Relaxed structures: Al4PAs3

Biaxial strain was applied to Al4PAs3 in the (001) plane. Positive strain is tensile. The atoms and the rest of the lattice relaxed, so that the only stress is the imposed one.

Al4PAs3 (Pmm2), relaxed in PBEsol+D3(BJ) (Quantum ESPRESSO):
{"group": "Pmm2", "cell": {"a": 3.946, "b": 7.894, "c": 5.566}, "sites": [["Al", "1c", 0.5, 0, 0.5042], ["Al", "1d", 0.5, 0.5, 0.4871], ["Al", "2g", 0, 0.2568, 0.0045], ["As", "1a", 0, 0, 0.2493], ["As", "2h", 0.5, 0.2541, 0.7499], ["P", "1b", 0, 0.5, 0.2506]]}

Al4PAs3 (Pmm2), relaxed in r2SCAN+D3(BJ) (GPAW):
{"group": "Pmm2", "cell": {"a": 3.967, "b": 7.935, "c": 5.6}, "sites": [["Al", "1c", 0.5, 0, 0.5038], ["Al", "1d", 0.5, 0.5, 0.4882], ["Al", "2g", 0, 0.2563, 0.0041], ["As", "1a", 0, 0, 0.2495], ["As", "2h", 0.5, 0.2537, 0.75], ["P", "1b", 0, 0.5, 0.2503]]}

Al4PAs3 (Pmm2), +1% biaxial strain in the (001) plane, relaxed in PBEsol (VASP):
{"group": "Pmm2", "cell": {"a": 4.022, "b": 8.045, "c": 5.56}, "sites": [["Al", "1c", 0.5, 0, 0.504], ["Al", "1d", 0.5, 0.5, 0.4873], ["Al", "2g", 0, 0.2568, 0.0045], ["As", "1a", 0, 0, 0.2494], ["As", "2h", 0.5, 0.2539, 0.75], ["P", "1b", 0, 0.5, 0.2505]]}

Al4PAs3 (Pmm2), +1% biaxial strain in the (001) plane, relaxed in PBEsol+D3(BJ) (Quantum ESPRESSO):
{"group": "Pmm2", "cell": {"a": 3.986, "b": 7.973, "c": 5.506}, "sites": [["Al", "1c", 0.5, 0, 0.5041], ["Al", "1d", 0.5, 0.5, 0.487], ["Al", "2g", 0, 0.2568, 0.0045], ["As", "1a", 0, 0, 0.2492], ["As", "2h", 0.5, 0.254, 0.75], ["P", "1b", 0, 0.5, 0.2507]]}

Al4PAs3 (Pmm2), +1% biaxial strain in the (001) plane, relaxed in r2SCAN+D3(BJ) (GPAW):
{"group": "Pmm2", "cell": {"a": 4.007, "b": 8.015, "c": 5.544}, "sites": [["Al", "1c", 0.5, 0, 0.5037], ["Al", "1d", 0.5, 0.5, 0.4881], ["Al", "2g", 0, 0.2564, 0.0042], ["As", "1a", 0, 0, 0.2495], ["As", "2h", 0.5, 0.2537, 0.75], ["P", "1b", 0, 0.5, 0.2504]]}

Al4PAs3 (Pmm2), +2% biaxial strain in the (001) plane, relaxed in PBEsol (VASP):
{"group": "Pmm2", "cell": {"a": 4.062, "b": 8.125, "c": 5.5}, "sites": [["Al", "1c", 0.5, 0, 0.504], ["Al", "1d", 0.5, 0.5, 0.4872], ["Al", "2g", 0, 0.2568, 0.0045], ["As", "1a", 0, 0, 0.2493], ["As", "2h", 0.5, 0.2539, 0.75], ["P", "1b", 0, 0.5, 0.2506]]}

Al4PAs3 (Pmm2), +2% biaxial strain in the (001) plane, relaxed in PBEsol+D3(BJ) (Quantum ESPRESSO):
{"group": "Pmm2", "cell": {"a": 4.025, "b": 8.052, "c": 5.444}, "sites": [["Al", "1c", 0.5, 0, 0.5041], ["Al", "1d", 0.5, 0.5, 0.4869], ["Al", "2g", 0, 0.2569, 0.0046], ["As", "1a", 0, 0, 0.2491], ["As", "2h", 0.5, 0.254, 0.75], ["P", "1b", 0, 0.5, 0.2508]]}

Al4PAs3 (Pmm2), +2% biaxial strain in the (001) plane, relaxed in r2SCAN+D3(BJ) (GPAW):
{"group": "Pmm2", "cell": {"a": 4.046, "b": 8.094, "c": 5.487}, "sites": [["Al", "1c", 0.5, 0, 0.5037], ["Al", "1d", 0.5, 0.5, 0.4881], ["Al", "2g", 0, 0.2564, 0.0042], ["As", "1a", 0, 0, 0.2494], ["As", "2h", 0.5, 0.2536, 0.75], ["P", "1b", 0, 0.5, 0.2504]]}

Al4PAs3 (Pmm2), +3% biaxial strain in the (001) plane, relaxed in PBEsol (VASP):
{"group": "Pmm2", "cell": {"a": 4.101, "b": 8.204, "c": 5.438}, "sites": [["Al", "1c", 0.5, 0, 0.5039], ["Al", "1d", 0.5, 0.5, 0.4871], ["Al", "2g", 0, 0.2569, 0.0046], ["As", "1a", 0, 0, 0.2492], ["As", "2h", 0.5, 0.2538, 0.75], ["P", "1b", 0, 0.5, 0.2506]]}

Al4PAs3 (Pmm2), +3% biaxial strain in the (001) plane, relaxed in PBEsol+D3(BJ) (Quantum ESPRESSO):
{"group": "Pmm2", "cell": {"a": 4.065, "b": 8.131, "c": 5.379}, "sites": [["Al", "1c", 0.5, 0, 0.504], ["Al", "1d", 0.5, 0.5, 0.4868], ["Al", "2g", 0, 0.2569, 0.0047], ["As", "1a", 0, 0, 0.249], ["As", "2h", 0.5, 0.2539, 0.75], ["P", "1b", 0, 0.5, 0.2508]]}

Al4PAs3 (Pmm2), +3% biaxial strain in the (001) plane, relaxed in r2SCAN+D3(BJ) (GPAW):
{"group": "Pmm2", "cell": {"a": 4.086, "b": 8.173, "c": 5.428}, "sites": [["Al", "1c", 0.5, 0, 0.5036], ["Al", "1d", 0.5, 0.5, 0.488], ["Al", "2g", 0, 0.2565, 0.0043], ["As", "1a", 0, 0, 0.2494], ["As", "2h", 0.5, 0.2535, 0.75], ["P", "1b", 0, 0.5, 0.2504]]}

Al4PAs3 (Pmm2), +3% biaxial strain in the (001) plane, other dimensions held, relaxed in PBEsol (VASP):
{"group": "Pmm2", "cell": {"a": 4.101, "b": 8.204, "c": 5.618}, "sites": [["Al", "1c", 0.5, 0, 0.5038], ["Al", "1d", 0.5, 0.5, 0.4876], ["Al", "2g", 0, 0.2569, 0.0044], ["As", "1a", 0, 0, 0.2496], ["As", "2h", 0.5, 0.2538, 0.75], ["P", "1b", 0, 0.5, 0.2502]]}

Al4PAs3 (Pmm2), +3% biaxial strain in the (001) plane, other dimensions held, relaxed in PBEsol+D3(BJ) (Quantum ESPRESSO):
{"group": "Pmm2", "cell": {"a": 4.065, "b": 8.131, "c": 5.566}, "sites": [["Al", "1c", 0.5, 0, 0.5039], ["Al", "1d", 0.5, 0.5, 0.4873], ["Al", "2g", 0, 0.2569, 0.0045], ["As", "1a", 0, 0, 0.2494], ["As", "2h", 0.5, 0.2539, 0.75], ["P", "1b", 0, 0.5, 0.2504]]}

Al4PAs3 (Pmm2), +3% biaxial strain in the (001) plane, other dimensions held, relaxed in r2SCAN+D3(BJ) (GPAW):
{"group": "Pmm2", "cell": {"a": 4.086, "b": 8.173, "c": 5.6}, "sites": [["Al", "1c", 0.5, 0, 0.5035], ["Al", "1d", 0.5, 0.5, 0.4885], ["Al", "2g", 0, 0.2565, 0.0041], ["As", "1a", 0, 0, 0.2497], ["As", "2h", 0.5, 0.2535, 0.75], ["P", "1b", 0, 0.5, 0.2501]]}
